Ti4NbRuC3N3 (Pm)

Ti4NbRuC3N3 was derived from Ti4Nb2C3N3 (Pm; itself made from TiN by substitution) by replacing 50% of the Nb by Ru in an ordered pattern.

Quantum ESPRESSO relaxed the cell in PBEsol, with GBRV 1.5 ultrasoft PBEsol pseudopotentials, cutoffs of 40 Ry for the orbitals and 320 Ry for the density, and Gaussian smearing of 0.1 eV. A copy was also relaxed with the machine-learned potential PET-MAD-S 1.6 and LAK (VASP).

Computing times, on virtual CPUs of a shared server
Method | k-points | One run
PBEsol (Quantum ESPRESSO) | 6×10×4 | 2.2 min on 8 CPUs
LAK (VASP) | 6×10×4 | not given
PET-MAD-S 1.6 | n/a | under 1 s on 1 CPU
One run is the wall time to compute the 12-atom cell from scratch, at fixed geometry with those k-points, plus any analysis of its bands, orbitals and charges, which differs between methods.

The density of states is a broadened average over interpolated bands, and can be 20% or more from the value at the Fermi level itself. The formation energy's elemental references include diamond-cubic C.

The crystal is monoclinic (Pm). Its primitive cell in extended XYZ format, in Å:
12
Lattice="5.1969 0 -0.0041 0 3.0371 0 -0.0168 0 7.5066" pbc="T T T"
C 5.152 0 3.746
C 2.574 1.519 3.754
C 0.844 1.519 1.314
N 1.693 0 6.171
N 3.508 0 1.201
N 4.269 1.519 6.207
Ti 3.469 0 4.95
Ti 1.678 0 2.554
Ti 0.829 1.519 5.007
Ti 4.29 1.519 2.505
Ru 0.251 0 0.141
Nb 2.523 1.519 7.462

Formation energy (eV/atom): PBEsol gives −1.017, PET-MAD-S 1.6 gives −1.091, LAK gives −0.970
Volume per atom (Å³): PBEsol gives 9.87, PET-MAD-S 1.6 gives 10.13, LAK gives 10.44
Bulk modulus (GPa): PET-MAD-S 1.6 gives 243
Density of states within 0.4 eV of E_F (states/eV per atom): PBEsol gives 0.31, LAK gives 0.28

It has no band gap in PBEsol.

At 0 K, PET-MAD-S 1.6 finds no imaginary vibration in a supercell of 48 atoms. Its PBEsol energy of mixing from Ti4Nb2C3N3 and Ti4Ru2C3N3 in the Pm structure is −25 meV/atom.